Relaxed structures: Zr3PdSi3

Biaxial strain was applied to Zr3PdSi3 in the (001) plane. Positive strain is tensile. Indices refer to the conventional cell of the ordered crystal (C2/m). The atoms and the rest of the lattice relaxed, so that the only stress is the imposed one.

Zr3PdSi3 (C2/m), +1.5% biaxial strain in the (001) plane, relaxed in r2SCAN (VASP):
{"group": "C2/m", "cell": {"a": 10.324, "b": 3.963, "c": 12.87, "beta": 110.58}, "sites": [["Pd", "4i", 0.2379, 0.5, 0.4051], ["Si", "4i", 0.029, 0.5, 0.2299], ["Si", "4i", 0.1128, 0.5, 0.0753], ["Si", "4i", 0.1211, 0.5, 0.5462], ["Zr", "4i", 0.0139, 0, 0.3721], ["Zr", "4i", 0.1096, 0, 0.9226], ["Zr", "4i", 0.2444, 0, 0.2231]]}

Zr3PdSi3 (C2/m), +1.5% biaxial strain in the (001) plane, relaxed in PBEsol (VASP):
{"group": "C2/m", "cell": {"a": 10.252, "b": 3.938, "c": 12.778, "beta": 110.49}, "sites": [["Pd", "4i", 0.2375, 0.5, 0.4047], ["Si", "4i", 0.0278, 0.5, 0.2299], ["Si", "4i", 0.1138, 0.5, 0.0751], ["Si", "4i", 0.1217, 0.5, 0.5465], ["Zr", "4i", 0.0136, 0, 0.3723], ["Zr", "4i", 0.1095, 0, 0.9226], ["Zr", "4i", 0.2437, 0, 0.2234]]}

Zr3PdSi3 (C2/m), +3% biaxial strain in the (001) plane, relaxed in r2SCAN (VASP):
{"group": "C2/m", "cell": {"a": 10.477, "b": 4.022, "c": 12.776, "beta": 111.05}, "sites": [["Pd", "4i", 0.2388, 0.5, 0.407], ["Si", "4i", 0.0301, 0.5, 0.2305], ["Si", "4i", 0.1131, 0.5, 0.0751], ["Si", "4i", 0.1208, 0.5, 0.5468], ["Zr", "4i", 0.0138, 0, 0.3724], ["Zr", "4i", 0.1096, 0, 0.9225], ["Zr", "4i", 0.244, 0, 0.2223]]}

Zr3PdSi3 (C2/m), +3% biaxial strain in the (001) plane, relaxed in PBEsol (VASP):
{"group": "C2/m", "cell": {"a": 10.403, "b": 3.996, "c": 12.683, "beta": 110.96}, "sites": [["Pd", "4i", 0.2385, 0.5, 0.4066], ["Si", "4i", 0.0288, 0.5, 0.2305], ["Si", "4i", 0.1142, 0.5, 0.0749], ["Si", "4i", 0.1215, 0.5, 0.5471], ["Zr", "4i", 0.0136, 0, 0.3725], ["Zr", "4i", 0.1095, 0, 0.9224], ["Zr", "4i", 0.2432, 0, 0.2226]]}

Zr3PdSi3 (C2/m), +4.5% biaxial strain in the (001) plane, relaxed in r2SCAN (VASP):
{"group": "C2/m", "cell": {"a": 10.629, "b": 4.081, "c": 12.687, "beta": 111.51}, "sites": [["Pd", "4i", 0.2396, 0.5, 0.4088], ["Si", "4i", 0.0315, 0.5, 0.2311], ["Si", "4i", 0.1133, 0.5, 0.0748], ["Si", "4i", 0.1206, 0.5, 0.5474], ["Zr", "4i", 0.0137, 0, 0.3724], ["Zr", "4i", 0.1097, 0, 0.9224], ["Zr", "4i", 0.2434, 0, 0.2212]]}

Zr3PdSi3 (C2/m), +4.5% biaxial strain in the (001) plane, relaxed in PBEsol (VASP):
{"group": "C2/m", "cell": {"a": 10.555, "b": 4.055, "c": 12.588, "beta": 111.42}, "sites": [["Pd", "4i", 0.2394, 0.5, 0.4084], ["Si", "4i", 0.0299, 0.5, 0.231], ["Si", "4i", 0.1147, 0.5, 0.0745], ["Si", "4i", 0.1212, 0.5, 0.5476], ["Zr", "4i", 0.0134, 0, 0.3725], ["Zr", "4i", 0.1096, 0, 0.9223], ["Zr", "4i", 0.2424, 0, 0.2214]]}

Zr3PdSi3 (C2/m), +4.5% biaxial strain in the (001) plane, other dimensions held, relaxed in r2SCAN (VASP):
{"group": "C2/m", "cell": {"a": 10.629, "b": 4.081, "c": 13.039, "beta": 110.9}, "sites": [["Pd", "4i", 0.239, 0.5, 0.4069], ["Si", "4i", 0.0308, 0.5, 0.2312], ["Si", "4i", 0.1134, 0.5, 0.0756], ["Si", "4i", 0.1212, 0.5, 0.5465], ["Zr", "4i", 0.0148, 0, 0.3732], ["Zr", "4i", 0.1085, 0, 0.9222], ["Zr", "4i", 0.2444, 0, 0.2229]]}

Zr3PdSi3 (C2/m), +4.5% biaxial strain in the (001) plane, other dimensions held, relaxed in PBEsol (VASP):
{"group": "C2/m", "cell": {"a": 10.555, "b": 4.055, "c": 12.949, "beta": 110.82}, "sites": [["Pd", "4i", 0.2387, 0.5, 0.4066], ["Si", "4i", 0.0296, 0.5, 0.2313], ["Si", "4i", 0.1145, 0.5, 0.0753], ["Si", "4i", 0.122, 0.5, 0.5468], ["Zr", "4i", 0.0147, 0, 0.3734], ["Zr", "4i", 0.1083, 0, 0.9222], ["Zr", "4i", 0.2436, 0, 0.2232]]}
